Relaxed structures: PtNi2

Films of PtNi2 with (001) faces were cut to different thicknesses. Each has the bulk's composition, and bare surfaces. Indices refer to the conventional cell of the ordered crystal (P2/m). On the cubic axes of the simpler crystal in which Ni and Pt aren't told apart, (001) is of the type {111}. The in-plane lattice was held at the bulk's, and all atoms relaxed.

PtNi2 (P2/m), spin-polarized, relaxed in PBEsol (VASP):
{"group": "P2/m", "cell": {"a": 4.398, "b": 2.635, "c": 6.274, "beta": 92.09}, "sites": [["Ni", "1f", 0, 0.5, 0.5], ["Ni", "1g", 0.5, 0, 0.5], ["Ni", "2m", 0.1742, 0, 0.8215], ["Pt", "2n", 0.3206, 0.5, 0.1718]]}

The (001) surface of PtNi2 (P2/m), 6.3 Å film, spin-polarized, relaxed in PBEsol (VASP):
6
Lattice="2.635 0 0 0 4.398 0 0 0 17.1162" pbc="T T F"
Pt 1.317 1.375 6.512
Ni 0 3.574 6.58
Ni 0 2.085 8.558
Ni 1.317 4.284 8.558
Ni 0 0.595 10.536
Pt 1.317 2.794 10.604

The (001) surface of PtNi2 (P2/m), 12.5 Å film, spin-polarized, relaxed in PBEsol (VASP):
12
Lattice="2.635 0 0 0 4.398 0 0 0 23.3862" pbc="T T F"
Pt 1.317 1.367 6.506
Ni 0 3.567 6.588
Ni 0 2.075 8.561
Ni 1.317 4.279 8.567
Ni 0 0.576 10.577
Pt 1.317 2.795 10.614
Pt 1.317 1.146 12.772
Ni 0 3.364 12.809
Ni 0 1.866 14.825
Ni 1.317 4.059 14.82
Ni 0 0.373 16.798
Pt 1.317 2.573 16.881

The (001) surface of PtNi2 (P2/m), 18.8 Å film, spin-polarized, relaxed in PBEsol (VASP):
18
Lattice="2.635 0 0 0 4.398 0 0 0 29.6562" pbc="T T F"
Pt 1.317 1.365 6.504
Ni 0 3.565 6.586
Ni 0 2.074 8.559
Ni 1.317 4.279 8.566
Ni 0 0.574 10.574
Pt 1.317 2.794 10.611
Pt 1.317 1.143 12.768
Ni 0 3.362 12.809
Ni 0 1.856 14.828
Ni 1.317 4.055 14.828
Ni 0 0.349 16.847
Pt 1.317 2.568 16.888
Pt 1.317 0.917 19.046
Ni 0 3.137 19.082
Ni 0 1.638 21.097
Ni 1.317 3.83 21.09
Ni 0 0.147 23.07
Pt 1.317 2.347 23.152
